Orthorhombic La2In2Ge from first principles

This crystal was modelled from La2Al2Ge (Cmcm) by replacing Al by In.

How was it computed?
The geometry is from r2SCAN (VASP, 500 eV cutoff) under symmetry constraints. Values from PBEsol (VASP) and the machine-learned potential MACE-MPA-0 follow a separate relaxation.

Computing times, on virtual CPUs of a shared Intel Xeon server
Method | k-points | One run
r2SCAN (VASP) | 8×7×8 | 6 min on 16 CPUs
PBEsol (VASP) | 8×7×8 | 3.1 min on 16 CPUs
MACE-MPA-0 | n/a | under 1 s on 1 CPU
One run is the wall time to compute the 10-atom cell from scratch, at fixed geometry with those k-points, plus any analysis of its bands, orbitals and charges, which differs between methods.

A machine-learned potential finds that this structure, once disturbed, distorts and gains at least 14 meV per atom. The density of states is a broadened average over interpolated bands, and can be 20% or more from the value at the Fermi level itself.

Where are the atoms?
data_La2In2Ge
_symmetry_space_group_name_H-M 'Cmcm'
_symmetry_Int_Tables_number 63
_cell_length_a 4.254
_cell_length_b 28.309
_cell_length_c 4.776
_cell_angle_alpha 90
_cell_angle_beta 90
_cell_angle_gamma 90
loop_
_atom_site_label
_atom_site_fract_x
_atom_site_fract_y
_atom_site_fract_z
In1 0 0.6233 0.25
In2 0 0.5247 0.25
Ge1 0 0.184 0.25
La1 0 0.0775 0.75
La2 0 0.2952 0.25

What does the calculation predict?
Property | Method and value
Formation energy (eV/atom) | r2SCAN gives −0.761, PBEsol gives −0.637, MACE-MPA-0 gives −0.607
Volume per atom (Å³) | r2SCAN gives 28.76, PBEsol gives 27.68, MACE-MPA-0 gives 28.99
Density of states at E_F (states/eV per atom) | r2SCAN gives 0.55, PBEsol gives 0.62

It has no band gap in r2SCAN.

What is known of its stability?
At 0 K, MACE-MPA-0 finds it unstable, with imaginary vibration at the zone centre (down to 35i cm⁻¹).